Tetragonal Fe2Pt4CuNi from first principles

This crystal was built from FePt2Ni (P4/mmm) by making a 1 + 1 superlattice of Ni and Cu (110) planes.

How was it computed?
The geometry is from PBE (VASP, 500 eV cutoff) under symmetry constraints. Single-point runs followed with r2SCAN (VASP). Values from the machine-learned potential MACE-MPA-0 follow a separate relaxation.

Computing times, on virtual CPUs of a shared server
Method | k-points | One run
PBE (VASP) | 10×7×7 | 2.2 min on 4 CPUs
r2SCAN (VASP) | 10×7×7 | 5.3 min on 8 CPUs
MACE-MPA-0 | n/a | under 1 s on 1 CPU
One run is the wall time to compute the 8-atom cell from scratch, at fixed geometry with those k-points, plus any analysis of its bands, orbitals and charges, which differs between methods.

The density of states is a broadened average over interpolated bands, and can be 20% or more from the value at the Fermi level itself. Bulk Fe2Pt4CuNi (1 + 1 superlattice) was computed with parallel spins. At its relaxed geometry under PBE, one antiparallel start ends about 35 meV per magnetic atom lower, so the moment, gap and stability given are not the ground state's.

Where are the atoms?
Tetragonal, P4/mmm (No. 123), with a = 5.523 Å, c = 3.644 Å
Fe 2f (0, 1/2, 0)
Cu 1c (1/2, 1/2, 0)
Ni 1a (0, 0, 0)
Pt 4k (0.248, 0.248, 1/2)

What does the calculation predict?
Formation energy (eV/atom): PBE gives −0.192, MACE-MPA-0 gives −0.195
Spin moment per atom (μB): PBE gives 1.09, r2SCAN gives 1.16
Volume per atom (Å³): PBE gives 13.89, MACE-MPA-0 gives 13.88
Bulk modulus (GPa): MACE-MPA-0 gives 215
Density of states within 0.4 eV of E_F (states/eV per atom): PBE gives 0.88, r2SCAN gives 0.62

It has no band gap in PBE, and the states at the Fermi level are mainly Fe d and Pt d. The force field EAM disagrees on the volume per atom, giving 12.78 Å³.

What is known of its stability?
At 0 K, MACE-MPA-0 finds no imaginary vibration in a supercell of 64 atoms.